Computed properties of Ni2CuGa4 (I4/mmm)

This crystal was built from Ni2CuZn4 (I4/mmm) by replacing Zn by Ga.

How was it computed?
The geometry is from r2SCAN (500 eV cutoff) under symmetry constraints. Values from the hybrid HSE06 and PBEsol follow a separate relaxation.

Computing times, on virtual CPUs of a shared AMD EPYC server
Method | k-points | One run
r2SCAN | 9×9×9 | 53 s on 1 CPU
PBEsol | 9×9×9 | 35 s on 1 CPU
r2SCAN+rVV10 | 9×9×9 | 38 s on 1 CPU
HSE06 | 7×7×7 | 38 s on 6 CPUs
One run is the wall time to compute the 7-atom cell from scratch, at fixed geometry with those k-points, plus any analysis of its bands, orbitals and charges, which differs between methods.

The properties listed below are for a state with no moment on Ni. The resistivity is only the part that phonons cause in a perfect, ordered crystal, by the Boltzmann equation with harmonic phonons and no thermal expansion. In tests, half of 74 compounds measured 1.1 to 2 times r2SCAN's value, or 1.2 to 2.1 times PBEsol's, in part from their defects. A quarter measured more, carbides often several times as much, and a few about a third less than was computed. The mean over directions is the inverse of the mean conductivity, and is near a polycrystal's value. HSE06 tends to make a metal's bands too wide and its moments too large, so a GGA is often nearer to measurement.

What does the calculation predict?
Property | r2SCAN | HSE06 | PBEsol
Formation energy (eV/atom) | −0.211 | −0.271 | −0.245
Volume per atom (Å³) | 13.57 | 13.71 | 13.48
Resistivity from phonons at 300 K (mean over directions), in μΩ cm | 12.5 | n/a | 13.7
Bulk modulus (GPa) | n/a | 130 | 134

It has no band gap in r2SCAN, and the states at the Fermi level are mainly Ga p and Ni d. It has none in HSE06 either.

What is known of its stability?
At 0 K, r2SCAN finds no imaginary vibration in a supercell of 189 atoms, though the machine-learned potential SevenNet-l3i5 finds a vibration that is very soft or unstable.

Where are the atoms?
data_Ni2CuGa4
_symmetry_space_group_name_H-M 'I4/mmm'
_symmetry_Int_Tables_number 139
_cell_length_a 5.769
_cell_length_b 5.769
_cell_length_c 5.706
_cell_angle_alpha 90
_cell_angle_beta 90
_cell_angle_gamma 90
loop_
_atom_site_label
_atom_site_fract_x
_atom_site_fract_y
_atom_site_fract_z
Ni1 0 0.5 0
Cu1 0 0 0
Ga1 0.25 0.25 0.25